Cubic Pd4SnBi from first principles

This crystal was modelled from Ag4SnBi (F-43m) by replacing Ag by Pd.

The geometry is from r2SCAN (our DFT code, 500 eV cutoff) under symmetry constraints. Values from the hybrid HSE06 (our DFT code), PBEsol (our DFT code) and the machine-learned potential PET-MAD-S 1.6 follow a separate relaxation.

Computing times, on virtual CPUs of a shared AMD EPYC server
Method | k-points | One run
r2SCAN (our DFT code) | 8×8×8 | 46 s on 1 CPU
r2SCAN (VASP) | 8×8×8 | not given
PBEsol (our DFT code) | 8×8×8 | 28 s on 1 CPU
r2SCAN-L (VASP) | 8×8×8 | not given
r2SCAN+SOC (our DFT code) | 8×8×8 | 78 s on 1 CPU
HISS (our DFT code) | 7×7×7 | 53 s on 6 CPUs
HSE06 (our DFT code) | 7×7×7 | 47 s on 6 CPUs
PET-MAD-S 1.6 | n/a | under 1 s on 1 CPU
PBEsol+DMFT (w2dynamics) | 12×12×12 | not given
One run is the wall time to compute the 6-atom cell from scratch, at fixed geometry with those k-points, plus any analysis of its bands, orbitals and charges, which differs between methods. DMFT's k-points and times are for primitive cells, which can have fewer atoms, and one run covers its bands and all the iterations of its loop.

A machine-learned potential finds that this structure, once disturbed, distorts and gains at least 240 meV per atom. HSE06 tends to make a metal's bands too wide and its moments too large, so a GGA is often nearer to measurement. The density of states is a broadened average over interpolated bands, and can be 20% or more from the value at the Fermi level itself.

The crystal is cubic (F-43m). Its primitive cell in extended XYZ format, in Å:
6
Lattice="0 3.8099 3.8099 3.8099 0 3.8099 3.8099 3.8099 0" pbc="T T T"
Pd 4.763 2.857 4.763
Pd 4.763 4.763 2.857
Pd 2.857 2.857 2.857
Pd 2.857 4.763 4.763
Sn 0 0 0
Bi 5.715 5.715 5.715

At 0 K, r2SCAN finds it unstable, with imaginary vibration at the zone centre (down to 94i cm⁻¹).

Method | Formation energy (eV/atom) | Volume per atom (Å³) | Density of states at E_F (states/eV per atom) | Highest phonon at Γ (cm⁻¹)
r2SCAN | −0.070 | 18.43 | 0.98 | 272
HSE06 | −0.215 | 18.37 | 0.88 | 277
PBEsol | −0.138 | 17.98 | 1.08 | 283
PET-MAD-S 1.6 | −0.101 | 18.40 | n/a | 278

It has no band gap in r2SCAN, and the states at the Fermi level are mainly Pd d. It has none in HISS or HSE06 either. Dynamical mean-field theory (PBEsol+DMFT in w2dynamics; U = 5.1 eV and J = 0.7 eV on Pd d) describes the paramagnet at 600 K. Such results depend on U and J. The paramagnet is a Fermi liquid. It has a mass enhancement of 1.1 and no large unscreened d moment.